Relaxed structures: LaAu

Films of LaAu with (010) faces were cut to different thicknesses. Each has the bulk's composition, and bare surfaces. The in-plane lattice was held at the bulk's, and all atoms relaxed.

The (010) surface of LaAu (Cmcm), 5.7 Å film, relaxed in PBEsol (Quantum ESPRESSO):
4
Lattice="4.7606 0 0 0 3.9336 0 0 0 16.0917" pbc="T T F"
La 1.19 1.967 6.516
Au 3.57 0 7.167
Au 1.19 0 8.924
La 3.57 1.967 9.575

The (010) surface of LaAu (Cmcm), 11.4 Å film, relaxed in PBEsol (Quantum ESPRESSO):
8
Lattice="4.7606 0 0 0 3.9336 0 0 0 21.7713" pbc="T T F"
La 1.19 1.967 6.539
Au 3.57 0 7.122
Au 1.19 0 8.994
La 3.57 1.967 9.596
La 1.19 0 12.175
Au 3.57 1.967 12.777
Au 1.19 1.967 14.649
La 3.57 0 15.233

The (010) surface of LaAu (Cmcm), 17.0 Å film, relaxed in PBEsol (Quantum ESPRESSO):
12
Lattice="4.7606 0 0 0 3.9336 0 0 0 27.4509" pbc="T T F"
La 1.19 1.967 6.524
Au 3.57 0 7.125
Au 1.19 0 8.991
La 3.57 1.967 9.589
La 1.19 0 12.175
Au 3.57 1.967 12.754
Au 1.19 1.967 14.697
La 3.57 0 15.276
La 1.19 1.967 17.862
Au 3.57 0 18.46
Au 1.19 0 20.326
La 3.57 1.967 20.927

The (010) surface of LaAu (Cmcm), 22.7 Å film, relaxed in PBEsol (Quantum ESPRESSO):
16
Lattice="4.7606 0 0 0 3.9336 0 0 0 33.1305" pbc="T T F"
La 1.19 1.967 6.525
Au 3.57 0 7.12
Au 1.19 0 8.99
La 3.57 1.967 9.584
La 1.19 0 12.169
Au 3.57 1.967 12.753
Au 1.19 1.967 14.696
La 3.57 0 15.269
La 1.19 1.967 17.862
Au 3.57 0 18.435
Au 1.19 0 20.377
La 3.57 1.967 20.962
La 1.19 0 23.546
Au 3.57 1.967 24.141
Au 1.19 1.967 26.01
La 3.57 0 26.606
